Tetragonal Sc2FeAg from first principles

The starting structure is a calculated one from the Alexandria database (agm003191030).

The geometry is from r2SCAN (our DFT code, 500 eV cutoff) under symmetry constraints. Single-point runs followed with the hybrid HSE06 (our DFT code) and the hybrid HISS+SOC (our DFT code). Values from PBEsol (Quantum ESPRESSO) follow a separate relaxation.

Computing times, on virtual CPUs of a shared Intel Xeon server
Method | k-points | One run
r2SCAN (our DFT code) | 13×13×6 | 85 s on 1 CPU
r2SCAN (GPAW) | 13×13×6 | not given
PBEsol (Quantum ESPRESSO) | 13×13×6 | not given
rMS-RPBEl (VASP) | 13×13×6 | not given
r2SCAN (our DFT code, second run) | 13×13×6 | 59 s on 1 CPU
HSE06 (our DFT code) | 12×12×6 | 1.8 min on 6 CPUs
HISS+SOC (our DFT code) | 12×12×6 | 4.1 min on 16 CPUs
PBEsol+DMFT (w2dynamics) | 12×12×6 | not given
One run is the wall time to compute the 4-atom cell from scratch, at fixed geometry with those k-points, plus any analysis of its bands, orbitals and charges, which differs between methods. DMFT's k-points and times are for primitive cells, which can have fewer atoms, and one run covers its bands and all the iterations of its loop.

The properties listed below are for a state with no moment on Fe. The Fermi velocity is from interpolated bands, which at times puts it 10 to 20% too low. HSE06 tends to make a metal's bands too wide and its moments too large, so a GGA is often nearer to measurement. HISS+SOC tends to make a metal's bands too wide and its moments too large, so a GGA is often nearer to measurement. HISS is a doubly range-separated hybrid on PBE, with exact exchange only at middle range. The density of states is a broadened average over interpolated bands, and can be 20% or more from the value at the Fermi level itself.

The crystal is tetragonal (P4/mmm). Its primitive cell in extended XYZ format, in Å:
4
Lattice="3.1426 0 0 0 3.1426 0 0 0 7.0466" pbc="T T T"
Sc 0 0 1.491
Sc 0 0 5.556
Fe 1.571 1.571 0
Ag 1.571 1.571 3.523

At 0 K, LDA in our DFT code finds no imaginary vibration at the zone centre.

Property | Method and value
Formation energy (eV/atom) | r2SCAN gives −0.130
Volume per atom (Å³) | r2SCAN gives 17.40, PBEsol gives 16.84
Density of states at E_F (states/eV per atom) | r2SCAN gives 0.47, HSE06 gives 0.37, PBEsol gives 0.54, HISS+SOC gives 0.37
Mean Fermi velocity (10⁵ m/s) | r2SCAN gives 5.0, HSE06 gives 6.4, PBEsol gives 4.4, HISS+SOC gives 6.1

It has no band gap in r2SCAN, and the states at the Fermi level are mainly Sc d and Fe d. It has none in HSE06 or HISS+SOC either. LDA in our DFT code disagrees on the formation energy, giving −0.324 eV/atom. Dynamical mean-field theory (PBEsol+DMFT in w2dynamics; U = 6.6 eV and J = 0.82 eV on Fe d) describes the paramagnet at 600 K. Such results depend on U and J. The paramagnet is a Fermi liquid. It has a mass enhancement of 1.1 and no large unscreened d moment.